Computed properties of La3FeGa3Ge2 (P-62m)

The starting structure is a calculated one from the Alexandria database (agm002274192).

The geometry is from r2SCAN (our DFT code, 500 eV cutoff) under symmetry constraints. Single-point runs followed with the hybrid HSE06 (our DFT code). Values from PBEsol (our DFT code) and the machine-learned potential PET-OMat-S follow a separate relaxation.

Computing times, on virtual CPUs of a shared AMD EPYC server
Method | k-points | One run
r2SCAN (our DFT code) | 5×5×8 | 77 s on 1 CPU
PBEsol (our DFT code) | 5×5×8 | 44 s on 1 CPU
r2SCAN+rVV10 (our DFT code) | 5×5×8 | 44 s on 1 CPU
HSE06 (our DFT code) | 5×5×8 | 2 min on 6 CPUs
HSE03 (our DFT code) | 5×5×8 | 96 s on 6 CPUs
PET-OMat-S | n/a | under 1 s on 1 CPU
One run is the wall time to compute the 9-atom cell from scratch, at fixed geometry with those k-points, plus any analysis of its bands, orbitals and charges, which differs between methods.

The properties listed below are for a state with no moment on Fe. Bulk La3FeGa3Ge2 was computed without spin, since parallel spins gain little or nothing in it. At its relaxed geometry under PBEsol, an antiparallel start keeps its moments and ends about 10 meV per magnetic atom lower, which may be the k-mesh's error, so whether it is magnetic is left open. HSE06 tends to make a metal's bands too wide and its moments too large, so a GGA is often nearer to measurement. The density of states is a broadened average over interpolated bands, and can be 20% or more from the value at the Fermi level itself.

The crystal is hexagonal (P-62m). Its primitive cell in extended XYZ format, in Å:
9
Lattice="7.2499 0 0 -3.625 6.2786 0 0 0 4.3493" pbc="T T T"
Fe 0 0 0
Ga 5.681 0 2.175
Ga 0.784 1.358 2.175
Ga -2.841 4.92 2.175
Ge 0 4.186 2.175
Ge 3.625 2.093 2.175
La 2.845 0 0
La 2.203 3.815 0
La -1.422 2.464 0

Property | r2SCAN | HSE06 | PBEsol | PET-OMat-S
Formation energy (eV/atom) | −0.591 | n/a | −0.628 | −0.595
Volume per atom (Å³) | 22.00 | n/a | 21.08 | 22.16
Bulk modulus (GPa) | n/a | n/a | 78 | 65
Density of states at E_F (states/eV per atom) | 0.43 | 0.28 | 0.54 | n/a
Shear modulus (GPa) | n/a | n/a | 44 | 38
Debye temperature from elasticity (K) | n/a | n/a | 297 | 276
Highest phonon at Γ (cm⁻¹) | n/a | n/a | 183 | 175

It has no band gap in r2SCAN, and the states at the Fermi level are mainly La d and Fe d. It has none in HSE06 or HSE03 either. r2SCAN in the program GPAW has no result, as it didn't converge within the allowed steps.

At 0 K, PBEsol finds no imaginary vibration at the zone centre.